Relaxed structures: Li4NH

In Li4NH, one N atom in 4 was replaced by C or O. All runs used one cell of 24 atoms, in which the atoms and the lattice relaxed.

Li4NH (C2/c), relaxed in r2SCAN (doubtful):
{"group": "C2/c", "cell": {"a": 6.833, "b": 9.833, "c": 4.832, "beta": 134.99}, "sites": [["H", "4e", 0, 0.375, 0.75], ["Li", "8f", 0.1921, 0.2825, 0.6479], ["Li", "8f", 0.2058, 0.0325, 0.7637], ["N", "4e", 0, 0.125, 0.25]]}

Li4NH (started in C2/c), relaxed in PBEsol (doubtful: it relaxed to a cell whose proportions differ from the given one's by over 8%):
{"group": "I4_1/a", "origin": 2, "cell": {"a": 4.811, "c": 9.812}, "sites": [["H", "4a", 0, 0.25, 0.125], ["Li", "16f", 0.1914, 0.4572, 0.7829], ["N", "4b", 0, 0.25, 0.625]]}

C substituting for N in Li4NH (C2/c), 1 in 4, spin-polarized, relaxed in r2SCAN:
24
Lattice="5.0027 -2.3668 -2.2655 5.0027 2.3668 2.2655 0 -5.2279 5.0284" pbc="T T T"
Li 5.935 -1.66 -0.874
C 5.06 0 0
H 9.772 0 0
H 2.768 -2.501 0.159
N 7.47 -2.531 0.154
Li 3.387 0.975 1.022
Li 9.081 -1.554 1.096
Li 6.69 -0.953 1.09
Li 3.469 -3.994 1.214
Li 5.868 -3.39 1.162
Li 3.958 -1.189 1.434
Li 1.61 -1.751 1.51
N 0.041 -2.614 2.514
H 4.72 -2.614 2.514
Li 1.61 -3.477 3.518
Li 3.958 -4.039 3.594
Li 3.469 -1.234 3.814
Li 6.69 -4.275 3.938
Li 9.081 -3.674 3.932
Li 5.868 -1.838 3.867
Li 3.387 -6.203 4.006
H 2.768 -2.727 4.87
N 7.47 -2.697 4.874
Li 5.935 -3.568 5.903

C substituting for N in Li4NH (C2/c), 1 in 4, spin-polarized, relaxed in PBEsol:
24
Lattice="4.9698 -2.3552 -2.2376 4.9698 2.3552 2.2376 0 -5.2371 5.0029" pbc="T T T"
Li 5.888 -1.674 -0.896
C 5.033 0 0
H 9.652 0 0
H 2.774 -2.501 0.163
N 7.418 -2.528 0.152
Li 3.373 1.009 1.019
Li 9.033 -1.552 1.086
Li 6.641 -0.947 1.083
Li 3.441 -3.986 1.22
Li 5.821 -3.374 1.161
Li 3.945 -1.187 1.413
Li 1.605 -1.772 1.488
N 0.043 -2.619 2.501
H 4.669 -2.619 2.501
Li 1.605 -3.465 3.515
Li 3.945 -4.05 3.59
Li 5.821 -1.863 3.842
Li 3.441 -1.251 3.783
Li 6.641 -4.29 3.92
Li 9.033 -3.685 3.917
Li 3.373 -6.246 3.984
H 2.774 -2.737 4.84
N 7.418 -2.709 4.851
Li 5.888 -3.563 5.899

O substituting for N in Li4NH (C2/c), 1 in 4, spin-polarized, relaxed in r2SCAN:
24
Lattice="4.8975 -2.4049 -2.401 4.8975 2.4049 2.401 0 -4.8547 4.847" pbc="T T T"
Li 5.814 -1.501 -1.022
Li 3.374 -1.052 -0.944
H 2.457 -2.402 0
O 4.906 0 0
H 9.751 0 0
Li 3.367 -3.837 0.964
Li 5.788 -3.347 1.005
Li 8.894 -1.402 0.967
Li 6.447 -0.944 1.023
Li 1.528 -1.509 1.41
Li 3.982 -1.004 1.496
H 4.891 -2.427 2.424
N 9.789 -2.427 2.424
N 2.451 0.033 2.367
N 2.451 -4.888 2.48
Li 3.982 -3.85 3.351
Li 1.528 -3.345 3.437
Li 6.447 -3.911 3.824
Li 5.788 -1.508 3.842
Li 8.894 -3.452 3.88
Li 3.367 -1.018 3.883
H 2.457 -2.453 4.847
Li 3.374 -3.803 5.791
Li 5.814 -3.354 5.869

O substituting for N in Li4NH (C2/c), 1 in 4, spin-polarized, relaxed in PBEsol (doubtful: it relaxed to a cell whose proportions differ from the given one's by over 8%):
24
Lattice="4.8874 -2.4013 -2.4002 4.8874 2.4013 2.4002 0 -4.8214 4.8193" pbc="T T T"
Li 5.801 -1.496 -1.026
Li 3.352 -1.044 -0.927
H 2.45 -2.401 0.003
O 4.892 0 0
H 9.741 0 0
Li 3.347 -3.82 0.94
Li 8.875 -1.388 0.947
Li 5.785 -3.336 1.003
Li 6.442 -0.939 1.018
Li 1.534 -1.497 1.403
Li 3.973 -1.005 1.503
H 4.89 -2.411 2.41
N 9.769 -2.411 2.41
N 2.445 0.04 2.36
N 2.445 -4.862 2.459
Li 3.973 -3.816 3.316
Li 1.534 -3.324 3.417
Li 6.442 -3.882 3.802
Li 5.785 -1.485 3.816
Li 8.875 -3.433 3.872
Li 3.347 -1.002 3.879
H 2.45 -2.42 4.816
Li 3.352 -3.777 5.747
Li 5.801 -3.325 5.846
